Relaxed structures: Cu2ZnGeTe4

In Cu2ZnGeTe4, every Zn atom was replaced by Mg, Ca or Cd. Each began in the structure of Cu2ZnGeTe4, and the atoms and the lattice relaxed within its symmetry.

Cu2ZnGeTe4 (I-4), relaxed in r2SCAN (VASP):
{"group": "I-4", "cell": {"a": 6.023, "c": 11.99}, "sites": [["Cu", "2a", 0, 0, 0], ["Cu", "2d", 0, 0.5, 0.75], ["Ge", "2c", 0, 0.5, 0.25], ["Te", "8g", 0.2393, 0.2488, 0.8763], ["Zn", "2b", 0, 0, 0.5]]}

Cu2ZnGeTe4 (I-4), relaxed in PBEsol (VASP):
{"group": "I-4", "cell": {"a": 5.979, "c": 11.916}, "sites": [["Cu", "2a", 0, 0, 0], ["Cu", "2d", 0, 0.5, 0.75], ["Ge", "2c", 0, 0.5, 0.25], ["Te", "8g", 0.2363, 0.2506, 0.8768], ["Zn", "2b", 0, 0, 0.5]]}

Cu2MgGeTe4 (I-4), relaxed in r2SCAN (VASP):
{"group": "I-4", "cell": {"a": 6.101, "c": 12.229}, "sites": [["Cu", "2a", 0, 0, 0], ["Cu", "2d", 0, 0.5, 0.75], ["Ge", "2c", 0, 0.5, 0.25], ["Mg", "2b", 0, 0, 0.5], ["Te", "8g", 0.232, 0.2389, 0.8721]]}

Cu2CaGeTe4 (I-4), relaxed in PBEsol (VASP):
{"group": "I-4", "cell": {"a": 6.155, "c": 12.645}, "sites": [["Ca", "2b", 0, 0, 0.5], ["Cu", "2a", 0, 0, 0], ["Cu", "2d", 0, 0.5, 0.75], ["Ge", "2c", 0, 0.5, 0.25], ["Te", "8g", 0.2149, 0.2237, 0.8645]]}

Cu2CdGeTe4 (I-4), relaxed in r2SCAN (VASP):
{"group": "I-4", "cell": {"a": 6.125, "c": 12.263}, "sites": [["Cd", "2b", 0, 0, 0.5], ["Cu", "2a", 0, 0, 0], ["Cu", "2d", 0, 0.5, 0.75], ["Ge", "2c", 0, 0.5, 0.25], ["Te", "8g", 0.228, 0.2362, 0.8709]]}

Cu2CdGeTe4 (I-4), relaxed in PBEsol (VASP):
{"group": "I-4", "cell": {"a": 6.077, "c": 12.164}, "sites": [["Cd", "2b", 0, 0, 0.5], ["Cu", "2a", 0, 0, 0], ["Cu", "2d", 0, 0.5, 0.75], ["Ge", "2c", 0, 0.5, 0.25], ["Te", "8g", 0.2252, 0.2383, 0.8715]]}

Cu2CdGeTe4 (I-4), held on the lattice of Cu2ZnGeTe4, relaxed in r2SCAN (VASP):
{"group": "I-4", "cell": {"a": 6.023, "c": 11.991}, "sites": [["Cd", "2b", 0, 0, 0.5], ["Cu", "2a", 0, 0, 0], ["Cu", "2d", 0, 0.5, 0.75], ["Ge", "2c", 0, 0.5, 0.25], ["Te", "8g", 0.2272, 0.2367, 0.871]]}

Cu2CdGeTe4 (I-4), held on the lattice of Cu2ZnGeTe4, relaxed in PBEsol (VASP):
{"group": "I-4", "cell": {"a": 5.979, "c": 11.916}, "sites": [["Cd", "2b", 0, 0, 0.5], ["Cu", "2a", 0, 0, 0], ["Cu", "2d", 0, 0.5, 0.75], ["Ge", "2c", 0, 0.5, 0.25], ["Te", "8g", 0.2248, 0.2387, 0.8716]]}
